Cubic Na2InScF6 from first principles

This crystal was derived from Tl2InGaF6 (Fm-3m) by replacing Ga by Sc, then replacing Tl by Na.

PBEsol: plane-wave DFT (VASP), gave the structure
PET-MAD-S 1.6: machine-learned potential, relaxed for itself
r2SCAN: meta-GGA DFT (VASP), at the PBEsol geometry

Computing times, on virtual CPUs of a shared server
Method | k-points | One run
PBEsol (VASP) | 6×6×6 | 2.7 min on 1 CPU
r2SCAN (VASP) | 6×6×6 | 8.8 min on 1 CPU
PET-MAD-S 1.6 | n/a | under 1 s on 1 CPU
One run is the wall time to compute the 10-atom cell from scratch, at fixed geometry with those k-points, plus any analysis of its bands, orbitals and charges, which differs between methods.

A machine-learned potential finds that this structure, once disturbed, distorts and gains at least 186 meV per atom.

data_Na2InScF6
_symmetry_space_group_name_H-M 'Fm-3m'
_symmetry_Int_Tables_number 225
_cell_length_a 8.954
_cell_length_b 8.954
_cell_length_c 8.954
_cell_angle_alpha 90
_cell_angle_beta 90
_cell_angle_gamma 90
loop_
_atom_site_label
_atom_site_fract_x
_atom_site_fract_y
_atom_site_fract_z
F1 0 0 0.276
Sc1 0 0 0.5
In1 0 0 0
Na1 0.25 0.25 0.25

Sc has 6 F at 2.01 Å; In has 6 F at 2.47 Å.

Band gap (eV): PBEsol gives 2.41, r2SCAN gives 2.65
Formation energy (eV/atom): PBEsol gives −2.813, PET-MAD-S 1.6 gives −3.031
Volume per atom (Å³): PBEsol gives 17.95, PET-MAD-S 1.6 gives 18.05
Harmonic-mean electron mass (m_e): PBEsol gives 0.779, r2SCAN gives 0.802
Harmonic-mean hole mass (m_e): PBEsol gives 0.93, r2SCAN gives 1.01

In PBEsol the gap is direct; the valence edge is mainly In s and F p.

At 0 K, PET-MAD-S 1.6 finds it unstable, with imaginary vibration at the zone centre (down to 132i cm⁻¹).